Crystal record: Zr3SiO (Cmcm)

The starting structure is a calculated one from the Open Quantum Materials Database.

Method
r2SCAN: meta-GGA DFT (our DFT code), gave the structure
PBEsol: plane-wave DFT (our DFT code), relaxed for itself
SevenNet-0: machine-learned potential, relaxed for itself
TM: meta-GGA DFT (VASP), at the r2SCAN geometry

Computing times, on virtual CPUs of a shared AMD EPYC server
Method | k-points | One run
r2SCAN (our DFT code) | 10×10×4 | 89 s on 1 CPU
r2SCAN (VASP) | 10×10×4 | not given
PBEsol (our DFT code) | 10×10×4 | 55 s on 1 CPU
r2SCAN+rVV10 (our DFT code) | 10×10×4 | 64 s on 1 CPU
TM (VASP) | 10×10×4 | not given
HSE06 (our DFT code) | 10×10×4 | 57 s on 8 CPUs
HISS (our DFT code) | 10×10×4 | 52 s on 8 CPUs
SevenNet-0 | n/a | under 1 s on 1 CPU
One run is the wall time to compute the 10-atom cell from scratch, at fixed geometry with those k-points, plus any analysis of its bands, orbitals and charges, which differs between methods.

TM is Tao and Mo's meta-GGA, which comes from an expansion of the density matrix. The density of states is a broadened average over interpolated bands, and can be 20% or more from the value at the Fermi level itself.

Structure
The crystal is orthorhombic (Cmcm). Its primitive cell in POSCAR format:
Zr3SiO
1.0
1.7536 -5.5282 0
1.7536 5.5282 0
0 0 8.5068
O Si Zr
2 2 6
Direct
0 0 0
0 0 0.5
0.2559 0.7441 0.25
0.7441 0.2559 0.75
0.9411 0.0589 0.25
0.0589 0.9411 0.75
0.638 0.362 0.0551
0.362 0.638 0.9449
0.362 0.638 0.5551
0.638 0.362 0.4449

Properties
Method | Formation energy (eV/atom) | Bulk modulus (GPa) | Density of states within 0.4 eV of E_F (states/eV per atom) | Shear modulus (GPa)
r2SCAN | −1.649 | n/a | 0.38 | n/a
PBEsol | −1.621 | 168 | 0.45 | 89
SevenNet-0 | −1.486 | 179 | n/a | 59
TM | n/a | n/a | 0.43 | n/a

Stability
At 0 K, PBEsol finds no imaginary vibration at the zone centre.